Relaxed structures: VMnFeCo

In VMnFeCo, one Mn atom in 8 was replaced by Mg, Cr or Ni. All runs used one cell of 32 atoms, in which the atoms and the lattice relaxed.

Mg substituting for Mn in VMnFeCo (F-43m), 1 in 8, spin-polarized, relaxed in r2SCAN (doubtful):
{"group": "F-43m", "cell": {"a": 11.689}, "sites": [["Co", "16e", 0.1231, 0.1231, 0.8769], ["Co", "16e", 0.1257, 0.1257, 0.3743], ["Fe", "4a", 0, 0, 0], ["Fe", "4b", 0, 0, 0.5], ["Fe", "24g", 0, 0.25, 0.25], ["Mg", "4d", 0.25, 0.25, 0.75], ["Mn", "4c", 0.25, 0.25, 0.25], ["Mn", "24f", 0, 0, 0.2495], ["V", "16e", 0.1208, 0.1208, 0.6208], ["V", "16e", 0.1253, 0.1253, 0.1253]]}

Mg substituting for Mn in VMnFeCo (F-43m), 1 in 8, spin-polarized, relaxed in PBEsol (doubtful):
{"group": "F-43m", "cell": {"a": 11.341}, "sites": [["Co", "16e", 0.1231, 0.1231, 0.8769], ["Co", "16e", 0.1262, 0.1262, 0.3738], ["Fe", "4a", 0, 0, 0], ["Fe", "4b", 0, 0, 0.5], ["Fe", "24g", 0, 0.25, 0.25], ["Mg", "4d", 0.25, 0.25, 0.75], ["Mn", "4c", 0.25, 0.25, 0.25], ["Mn", "24f", 0, 0, 0.2501], ["V", "16e", 0.1194, 0.1194, 0.6194], ["V", "16e", 0.125, 0.125, 0.125]]}

Cr substituting for Mn in VMnFeCo (F-43m), 1 in 8, spin-polarized, relaxed in r2SCAN (doubtful):
{"group": "F-43m", "cell": {"a": 11.629}, "sites": [["Co", "16e", 0.1246, 0.1246, 0.8754], ["Co", "16e", 0.1252, 0.1252, 0.3748], ["Cr", "4d", 0.25, 0.25, 0.75], ["Fe", "4a", 0, 0, 0], ["Fe", "4b", 0, 0, 0.5], ["Fe", "24g", 0.0004, 0.25, 0.75], ["Mn", "4c", 0.25, 0.25, 0.25], ["Mn", "24f", 0, 0, 0.25], ["V", "16e", 0.1251, 0.1251, 0.6251], ["V", "16e", 0.1252, 0.1252, 0.1252]]}

Cr substituting for Mn in VMnFeCo (F-43m), 1 in 8, spin-polarized, relaxed in PBEsol (doubtful):
{"group": "F-43m", "cell": {"a": 11.311}, "sites": [["Co", "16e", 0.1247, 0.1247, 0.8753], ["Co", "16e", 0.1251, 0.1251, 0.3749], ["Cr", "4d", 0.25, 0.25, 0.75], ["Fe", "4a", 0, 0, 0], ["Fe", "4b", 0, 0, 0.5], ["Fe", "24g", 0.0001, 0.25, 0.25], ["Mn", "4c", 0.25, 0.25, 0.25], ["Mn", "24f", 0, 0, 0.2498], ["V", "16e", 0.125, 0.125, 0.625], ["V", "16e", 0.1252, 0.1252, 0.1252]]}

Ni substituting for Mn in VMnFeCo (F-43m), 1 in 8, spin-polarized, relaxed in r2SCAN (doubtful):
{"group": "F-43m", "cell": {"a": 11.634}, "sites": [["Co", "16e", 0.1247, 0.1247, 0.3753], ["Co", "16e", 0.1262, 0.1262, 0.8738], ["Fe", "4a", 0, 0, 0], ["Fe", "4b", 0, 0, 0.5], ["Fe", "24g", 0.0004, 0.25, 0.75], ["Mn", "4c", 0.25, 0.25, 0.25], ["Mn", "24f", 0, 0, 0.2503], ["Ni", "4d", 0.25, 0.25, 0.75], ["V", "16e", 0.1248, 0.1248, 0.1248], ["V", "16e", 0.1262, 0.1262, 0.6262]]}

Ni substituting for Mn in VMnFeCo (F-43m), 1 in 8, spin-polarized, relaxed in PBEsol (doubtful):
{"group": "F-43m", "cell": {"a": 11.286}, "sites": [["Co", "16e", 0.1236, 0.1236, 0.8764], ["Co", "16e", 0.1253, 0.1253, 0.3747], ["Fe", "4a", 0, 0, 0], ["Fe", "4b", 0, 0, 0.5], ["Fe", "24g", 0.0026, 0.25, 0.75], ["Mn", "4c", 0.25, 0.25, 0.25], ["Mn", "24f", 0, 0, 0.2509], ["Ni", "4d", 0.25, 0.25, 0.75], ["V", "16e", 0.124, 0.124, 0.624], ["V", "16e", 0.1253, 0.1253, 0.1253]]}
